RhCo2Ni (Pmm2)

The starting structure is that of Co (P6_3/mmc), with 1/4 of the Co replaced by Rh and 1/4 of the Co replaced by Ni in one ordered arrangement.

How was it computed?
PBE: plane-wave DFT, gave the structure
PET-OMat-S: machine-learned potential, relaxed for itself
r2SCAN: meta-GGA DFT, at the PBE geometry

Computing times, on virtual CPUs of a shared Intel Xeon (Granite Rapids) server
Method | k-points | One run
PBE | 15×9×9 | 41 s on 8 CPUs
r2SCAN | 15×9×9 | 2.5 min on 2 CPUs
PET-OMat-S | n/a | under 1 s on 1 CPU
One run is the wall time to compute the 4-atom cell from scratch, at fixed geometry with those k-points, plus any analysis of its bands, orbitals and charges, which differs between methods.

The density of states is a broadened average over interpolated bands, and can be 20% or more from the value at the Fermi level itself. Bulk RhCo2Ni was computed with parallel spins. At its relaxed geometry under PBE, the lower of two antiparallel starts ends about 50 meV per magnetic atom higher, and no other order was tried.

Where are the atoms?
data_RhCo2Ni
_symmetry_space_group_name_H-M 'Pmm2'
_symmetry_Int_Tables_number 25
_cell_length_a 2.593
_cell_length_b 4.124
_cell_length_c 4.448
_cell_angle_alpha 90
_cell_angle_beta 90
_cell_angle_gamma 90
loop_
_atom_site_label
_atom_site_fract_x
_atom_site_fract_y
_atom_site_fract_z
Co1 0 0.5 0.6655
Co2 0.5 0 0.8269
Ni1 0 0 0.3396
Rh1 0.5 0.5 0.1679

What does the calculation predict?
Property | Method and value
Formation energy (eV/atom) | PBE gives 0.028, PET-OMat-S gives 0.030
Bulk modulus (GPa) | PET-OMat-S gives 155
Density of states within 0.4 eV of E_F (states/eV per atom) | PBE gives 1.13, r2SCAN gives 0.84

What is known of its stability?
At 0 K, PET-OMat-S finds no imaginary vibration in a supercell of 64 atoms. In PBE it is unstable against its elements.